Relaxed structures: BeSiN2

In BeSiN2, one Si atom in 8 was replaced by V, Cr or Nb. All runs used one cell of 32 atoms, in which the atoms and the lattice relaxed.

BeSiN2 (Pna21), relaxed in SOGGA (VASP):
{"group": "Pna2_1", "cell": {"a": 4.97, "b": 5.736, "c": 4.669}, "sites": [["Be", "4a", 0.083, 0.1252, 0.9999], ["N", "4a", 0.0801, 0.6233, 0.375], ["N", "4a", 0.0834, 0.1269, 0.3778], ["Si", "4a", 0.0856, 0.6251, 0.9992]]}

V substituting for Si in BeSiN2 (Pna21), 1 in 8, spin-polarized, relaxed in HSE06 (our DFT code):
32
Lattice="-5.0127 -0.0008 -4.6716 5.0107 -0.0072 -4.6695 0.0027 -5.757 -4.6754" pbc="T T T"
N 0.427 -5.021 -12.244
Si -0.423 -3.609 -11.671
N 2.097 -5.077 -9.932
N -2.932 -5.044 -9.935
N -0.383 -3.598 -9.915
Be 0.417 -5.033 -9.346
Be -2.063 -3.619 -9.344
Be 2.907 -3.619 -9.34
Si 0.428 -2.167 -9.34
N 0.433 -5.029 -7.587
N -2.089 -3.623 -7.581
N 2.941 -3.628 -7.57
N 0.394 -2.187 -7.573
N -2.112 -0.702 -7.597
Si -2.939 -5.037 -7.013
Si 2.076 -5.039 -7.014
Si -0.443 -3.626 -7.034
Be -2.916 -2.156 -6.998
Be 2.122 -2.17 -7.02
Be -0.435 -0.707 -7.019
N -0.468 -3.657 -5.298
N 2.212 -2.165 -5.254
N -0.502 -0.666 -5.269
N -2.935 -2.143 -5.221
N 4.608 -0.735 -5.217
Be 0.412 -5.041 -4.671
V 0.451 -2.148 -4.733
Si -2.116 -0.705 -4.671
Si 2.964 -0.713 -4.674
N 0.399 -2.166 -2.856
N -2.115 -0.696 -2.922
Be -0.406 -0.716 -2.327

V substituting for Si in BeSiN2 (Pna21), 1 in 8, spin-polarized, relaxed in PBEsol (our DFT code):
32
Lattice="-5.0208 -0.001 -4.6809 5.0195 -0.0081 -4.6796 0.0035 -5.767 -4.6858" pbc="T T T"
N 0.426 -5.036 -12.274
Si -0.423 -3.614 -11.701
N -2.939 -5.05 -9.951
N 2.098 -5.081 -9.95
N -0.387 -3.61 -9.935
Be 0.421 -5.045 -9.366
Be -2.067 -3.629 -9.362
Be 2.911 -3.625 -9.357
Si 0.429 -2.172 -9.362
N 0.432 -5.042 -7.607
N -2.095 -3.624 -7.601
N 2.942 -3.629 -7.59
N 0.4 -2.187 -7.586
N -2.11 -0.708 -7.608
Si -2.943 -5.045 -7.027
Si 2.08 -5.048 -7.028
Si -0.442 -3.632 -7.048
Be -2.919 -2.159 -7.015
Be 2.122 -2.175 -7.033
Be -0.431 -0.71 -7.032
N -0.472 -3.668 -5.304
N 2.218 -2.175 -5.268
N -0.498 -0.665 -5.281
N -2.936 -2.152 -5.238
N 4.619 -0.732 -5.234
Be 0.414 -5.048 -4.679
V 0.452 -2.154 -4.745
Si -2.118 -0.708 -4.678
Si 2.968 -0.715 -4.684
N 0.405 -2.163 -2.864
N -2.114 -0.702 -2.922
Be -0.406 -0.714 -2.334

V substituting for Si in BeSiN2 (Pna21), 1 in 8, spin-polarized, relaxed in r2SCAN (our DFT code):
32
Lattice="-5.0216 -0.0012 -4.6854 5.0191 -0.0072 -4.6827 0.0022 -5.7698 -4.6892" pbc="T T T"
N 0.429 -5.03 -12.279
Si -0.422 -3.616 -11.705
N -2.938 -5.057 -9.966
N 2.1 -5.091 -9.964
N -0.383 -3.604 -9.946
Be 0.417 -5.045 -9.374
Be -2.068 -3.628 -9.372
Be 2.911 -3.628 -9.367
Si 0.426 -2.172 -9.365
N 0.435 -5.038 -7.609
N -2.091 -3.633 -7.603
N 2.948 -3.638 -7.59
N 0.393 -2.194 -7.595
N -2.118 -0.702 -7.621
Si -0.443 -3.635 -7.054
Si -2.943 -5.049 -7.033
Si 2.08 -5.049 -7.034
Be -2.922 -2.161 -7.019
Be 2.126 -2.175 -7.04
Be -0.436 -0.708 -7.039
N -0.474 -3.669 -5.317
N 2.22 -2.169 -5.269
N -0.508 -0.664 -5.287
N -2.943 -2.146 -5.234
N 4.614 -0.738 -5.229
Be 0.412 -5.052 -4.685
V 0.45 -2.155 -4.749
Si -2.121 -0.706 -4.683
Si 2.967 -0.715 -4.686
N 0.4 -2.17 -2.861
N -2.119 -0.697 -2.933
Be -0.404 -0.717 -2.335

V substituting for Si in BeSiN2 (Pna21), 1 in 8, spin-polarized, relaxed in SOGGA (VASP):
32
Lattice="-5.0178 -0.0008 -4.6754 5.0169 -0.0084 -4.6745 0.004 -5.7625 -4.6806" pbc="T T T"
N 0.426 -5.033 -12.261
Si -0.422 -3.611 -11.689
N 2.096 -5.077 -9.937
N -2.938 -5.045 -9.938
N -0.386 -3.608 -9.923
Be 0.422 -5.042 -9.355
Be -2.064 -3.627 -9.351
Si 0.43 -2.171 -9.351
Be 2.909 -3.622 -9.346
N 0.432 -5.038 -7.599
N -2.094 -3.62 -7.593
N 2.94 -3.626 -7.582
N 0.401 -2.184 -7.576
N -2.108 -0.708 -7.598
Si -2.942 -5.041 -7.019
Si 2.079 -5.044 -7.02
Si -0.442 -3.629 -7.04
Be -2.917 -2.158 -7.008
Be 2.12 -2.173 -7.025
Be -0.431 -0.709 -7.025
N -0.473 -3.667 -5.296
N 2.219 -2.175 -5.262
N -0.497 -0.663 -5.275
N -2.934 -2.152 -5.232
N 4.618 -0.731 -5.23
Be 0.414 -5.044 -4.673
V 0.454 -2.151 -4.744
Si -2.117 -0.708 -4.672
Si 2.968 -0.714 -4.679
N 0.406 -2.16 -2.863
N -2.112 -0.702 -2.918
Be -0.406 -0.713 -2.332

Cr substituting for Si in BeSiN2 (Pna21), 1 in 8, spin-polarized, relaxed in HSE06 (our DFT code):
32
Lattice="-4.9932 -0.0001 -4.6682 4.9967 -0.0017 -4.672 0.0026 -5.7542 -4.6712" pbc="T T T"
N 0.429 -5.017 -12.24
Si -0.422 -3.604 -11.669
N 2.101 -5.06 -9.93
N -2.907 -5.043 -9.929
N -0.383 -3.586 -9.916
Be 0.42 -5.026 -9.339
Be -2.062 -3.608 -9.34
Be 2.903 -3.606 -9.337
Si 0.431 -2.16 -9.339
N 0.429 -5.022 -7.578
N -2.079 -3.617 -7.575
N 2.927 -3.624 -7.572
N 0.395 -2.181 -7.577
N -2.104 -0.701 -7.595
Si -2.925 -5.034 -7.008
Si 2.07 -5.035 -7.011
Si -0.434 -3.615 -7.025
Be -2.909 -2.157 -6.999
Be 2.11 -2.162 -7.018
Be -0.425 -0.709 -7.015
N -0.442 -3.652 -5.279
N 2.178 -2.148 -5.269
N -0.469 -0.665 -5.266
N -2.919 -2.139 -5.221
N 4.591 -0.732 -5.223
Be 0.417 -5.042 -4.666
Cr 0.441 -2.153 -4.715
Si -2.091 -0.706 -4.671
Si 2.948 -0.709 -4.673
N 0.394 -2.17 -2.86
N -2.103 -0.695 -2.924
Be -0.413 -0.717 -2.329

Cr substituting for Si in BeSiN2 (Pna21), 1 in 8, spin-polarized, relaxed in PBEsol (our DFT code):
32
Lattice="-5.0017 -0.0006 -4.6789 5.0045 -0.0022 -4.6819 0.0023 -5.7638 -4.6821" pbc="T T T"
N 0.425 -5.032 -12.271
Si -0.424 -3.609 -11.7
N 2.1 -5.064 -9.947
N -2.915 -5.048 -9.947
N -0.388 -3.598 -9.936
Be 0.422 -5.037 -9.358
Be -2.068 -3.616 -9.36
Be 2.906 -3.611 -9.355
Si 0.431 -2.164 -9.362
N 0.426 -5.035 -7.599
N -2.086 -3.618 -7.596
N 2.927 -3.625 -7.593
N 0.399 -2.18 -7.591
N -2.103 -0.707 -7.606
Si -2.931 -5.042 -7.023
Si 2.073 -5.044 -7.025
Si -0.436 -3.619 -7.039
Be -2.914 -2.161 -7.019
Be 2.11 -2.167 -7.033
Be -0.424 -0.712 -7.03
N -0.446 -3.662 -5.284
N 2.183 -2.158 -5.283
N -0.464 -0.663 -5.28
N -2.92 -2.149 -5.238
N 4.601 -0.729 -5.24
Be 0.418 -5.05 -4.674
Cr 0.442 -2.157 -4.729
Si -2.093 -0.71 -4.68
Si 2.952 -0.711 -4.682
N 0.399 -2.168 -2.869
N -2.104 -0.701 -2.925
Be -0.414 -0.718 -2.337

Cr substituting for Si in BeSiN2 (Pna21), 1 in 8, spin-polarized, relaxed in r2SCAN (our DFT code):
32
Lattice="-5.0015 -0.0003 -4.682 5.005 -0.002 -4.6857 0.0027 -5.7673 -4.6852" pbc="T T T"
N 0.432 -5.026 -12.275
Si -0.421 -3.612 -11.703
N -2.911 -5.056 -9.961
N 2.105 -5.074 -9.962
N -0.382 -3.593 -9.947
Be 0.421 -5.038 -9.367
Be -2.066 -3.617 -9.368
Be 2.908 -3.615 -9.364
Si 0.431 -2.165 -9.365
N 0.432 -5.032 -7.6
N -2.081 -3.627 -7.597
N 2.935 -3.634 -7.593
N 0.395 -2.188 -7.6
N -2.109 -0.701 -7.619
Si -2.928 -5.045 -7.028
Si 2.075 -5.046 -7.031
Si -0.434 -3.623 -7.045
Be -2.914 -2.161 -7.021
Be 2.114 -2.167 -7.038
Be -0.426 -0.71 -7.035
N -0.445 -3.665 -5.298
N 2.186 -2.154 -5.286
N -0.474 -0.662 -5.283
N -2.925 -2.143 -5.234
N 4.597 -0.736 -5.236
Be 0.417 -5.053 -4.68
Cr 0.44 -2.158 -4.729
Si -2.096 -0.708 -4.684
Si 2.951 -0.712 -4.686
N 0.395 -2.175 -2.865
N -2.108 -0.695 -2.935
Be -0.412 -0.719 -2.337

Cr substituting for Si in BeSiN2 (Pna21), 1 in 8, spin-polarized, relaxed in SOGGA (VASP):
32
Lattice="-4.9981 -0.0006 -4.6742 5.0012 -0.0022 -4.6774 0.0024 -5.7592 -4.6775" pbc="T T T"
N 0.424 -5.029 -12.259
Si -0.425 -3.607 -11.689
N 2.098 -5.059 -9.937
N -2.913 -5.043 -9.936
N -0.388 -3.596 -9.926
Be -2.065 -3.614 -9.35
Si 0.431 -2.163 -9.353
Be 0.423 -5.033 -9.348
Be 2.903 -3.608 -9.346
N 0.425 -5.031 -7.591
N -2.085 -3.614 -7.589
N 2.924 -3.622 -7.586
N 0.4 -2.178 -7.584
N -2.101 -0.707 -7.598
Si -2.929 -5.038 -7.016
Si 2.071 -5.04 -7.018
Si -0.435 -3.616 -7.032
Be -2.912 -2.159 -7.012
Be 2.108 -2.165 -7.026
Be -0.424 -0.711 -7.023
N -0.446 -3.659 -5.278
N 2.182 -2.157 -5.279
N -0.463 -0.663 -5.275
N -2.918 -2.148 -5.234
N 4.599 -0.727 -5.236
Be 0.419 -5.045 -4.668
Cr 0.443 -2.155 -4.725
Si -2.091 -0.71 -4.675
Si 2.95 -0.71 -4.677
N 0.399 -2.166 -2.867
N -2.102 -0.702 -2.921
Be -0.414 -0.717 -2.335

Nb substituting for Si in BeSiN2 (Pna21), 1 in 8, spin-polarized, relaxed in HSE06 (our DFT code):
32
Lattice="-5.0695 -0.0017 -4.6746 5.0652 -0.0166 -4.6699 0.0064 -5.7936 -4.6834" pbc="T T T"
N 0.431 -5.05 -12.251
Si -0.416 -3.633 -11.665
N 2.101 -5.154 -9.941
N -2.993 -5.056 -9.949
N -0.363 -3.624 -9.899
Be 0.406 -5.059 -9.354
Be -2.048 -3.654 -9.353
Be 2.929 -3.677 -9.345
Si 0.44 -2.191 -9.313
N 0.446 -5.074 -7.604
N -2.126 -3.66 -7.595
N 2.994 -3.669 -7.577
N -2.151 -0.706 -7.605
N 0.387 -2.225 -7.518
Si -2.983 -5.076 -7.023
Si 2.096 -5.069 -7.029
Si -0.477 -3.7 -7.048
Be -2.966 -2.172 -6.987
Be 2.217 -2.197 -7.035
Be -0.48 -0.674 -7.025
N -0.548 -3.78 -5.326
N 2.378 -2.192 -5.294
N -0.589 -0.579 -5.302
N -2.972 -2.151 -5.2
N 4.688 -0.75 -5.19
Nb 0.49 -2.146 -4.855
Be 0.403 -5.08 -4.677
Si -2.177 -0.68 -4.676
Si 3.038 -0.717 -4.678
N -2.143 -0.69 -2.929
N 0.406 -2.175 -2.817
Be -0.386 -0.731 -2.313

Nb substituting for Si in BeSiN2 (Pna21), 1 in 8, spin-polarized, relaxed in PBEsol (our DFT code):
32
Lattice="-5.0764 -0.0014 -4.6824 5.0732 -0.0165 -4.6789 0.0071 -5.8016 -4.6916" pbc="T T T"
N 0.431 -5.063 -12.277
Si -0.416 -3.636 -11.692
N 2.102 -5.154 -9.953
N -2.998 -5.058 -9.96
N -0.366 -3.632 -9.917
Be 0.412 -5.069 -9.369
Be -2.051 -3.662 -9.367
Be 2.928 -3.679 -9.357
Si 0.442 -2.193 -9.332
N 0.445 -5.085 -7.62
N -2.131 -3.657 -7.611
N 2.994 -3.668 -7.594
N -2.147 -0.711 -7.613
N 0.394 -2.222 -7.527
Si -0.476 -3.704 -7.057
Si -2.987 -5.082 -7.033
Si 2.1 -5.076 -7.039
Be -2.967 -2.174 -7.005
Be 2.212 -2.2 -7.046
Be -0.472 -0.678 -7.036
N -0.554 -3.791 -5.326
N 2.383 -2.198 -5.306
N -0.582 -0.576 -5.312
N -2.973 -2.16 -5.215
N 4.698 -0.747 -5.208
Nb 0.49 -2.153 -4.873
Be 0.406 -5.086 -4.681
Si -2.178 -0.683 -4.681
Si 3.042 -0.716 -4.684
N -2.14 -0.695 -2.928
N 0.412 -2.173 -2.834
Be -0.389 -0.73 -2.322

Nb substituting for Si in BeSiN2 (Pna21), 1 in 8, spin-polarized, relaxed in r2SCAN (our DFT code):
32
Lattice="-5.0776 -0.0025 -4.6911 5.0731 -0.0167 -4.6863 0.0059 -5.8066 -4.7004" pbc="T T T"
N 0.434 -5.06 -12.294
Si -0.415 -3.642 -11.705
N 2.106 -5.167 -9.98
N -2.998 -5.07 -9.988
N -0.363 -3.631 -9.937
Be 0.406 -5.071 -9.388
Be -2.052 -3.662 -9.387
Be 2.933 -3.686 -9.378
Si 0.439 -2.196 -9.346
N 0.448 -5.083 -7.631
N -2.128 -3.67 -7.622
N 3.001 -3.678 -7.602
N -2.156 -0.707 -7.635
N 0.386 -2.231 -7.55
Si 2.1 -5.08 -7.054
Si -0.476 -3.707 -7.074
Be 2.219 -2.202 -7.059
Si -2.986 -5.088 -7.048
Be -2.97 -2.176 -7.011
Be -0.479 -0.677 -7.049
N -0.552 -3.792 -5.35
N 2.383 -2.197 -5.313
N -0.593 -0.58 -5.322
N -2.978 -2.155 -5.217
N 4.692 -0.753 -5.206
Nb 0.488 -2.156 -4.864
Be 0.402 -5.092 -4.695
Si -2.182 -0.683 -4.691
Si 3.04 -0.72 -4.693
N -2.148 -0.691 -2.943
N 0.407 -2.179 -2.82
Be -0.386 -0.731 -2.32

Nb substituting for Si in BeSiN2 (Pna21), 1 in 8, spin-polarized, relaxed in SOGGA (VASP):
32
Lattice="-5.0725 -0.0008 -4.6749 5.0701 -0.0173 -4.6723 0.0083 -5.796 -4.6846" pbc="T T T"
N 0.432 -5.059 -12.259
Si -0.414 -3.632 -11.677
N -2.995 -5.052 -9.943
N 2.1 -5.149 -9.936
N -0.365 -3.629 -9.902
Be 0.414 -5.065 -9.354
Be -2.048 -3.66 -9.352
Be 2.926 -3.676 -9.342
Si 0.442 -2.191 -9.317
N 0.446 -5.08 -7.608
N -2.129 -3.653 -7.599
N 2.992 -3.665 -7.583
N -2.144 -0.711 -7.599
N 0.396 -2.219 -7.513
Si -2.984 -5.077 -7.021
Si 2.099 -5.072 -7.028
Si -0.475 -3.702 -7.045
Be -2.964 -2.172 -6.997
Be 2.21 -2.198 -7.036
Be -0.471 -0.677 -7.026
N -0.554 -3.788 -5.313
N 2.383 -2.198 -5.298
N -0.581 -0.574 -5.303
N -2.97 -2.159 -5.207
N 4.696 -0.747 -5.201
Nb 0.492 -2.148 -4.875
Be 0.408 -5.08 -4.673
Si -2.177 -0.683 -4.673
Si 3.041 -0.715 -4.677
N -2.137 -0.694 -2.921
N 0.413 -2.17 -2.838
Be -0.391 -0.729 -2.32
